Relaxed structures: ZnCdRh4O8

In ZnCdRh4O8, every Rh atom was replaced by Fe, Ni or Ga. Each began in the structure of ZnCdRh4O8, and the atoms and the lattice relaxed within its symmetry.

ZnCdNi4O8 (F-43m), held on the lattice of ZnCdRh4O8, spin-polarized, relaxed in PBEsol (VASP):
{"group": "F-43m", "cell": {"a": 8.641}, "sites": [["Cd", "4c", 0.25, 0.25, 0.25], ["Ni", "16e", 0.1249, 0.1249, 0.6249], ["O", "16e", 0.1028, 0.1028, 0.3972], ["O", "16e", 0.1411, 0.1411, 0.8589], ["Zn", "4a", 0, 0, 0]]}
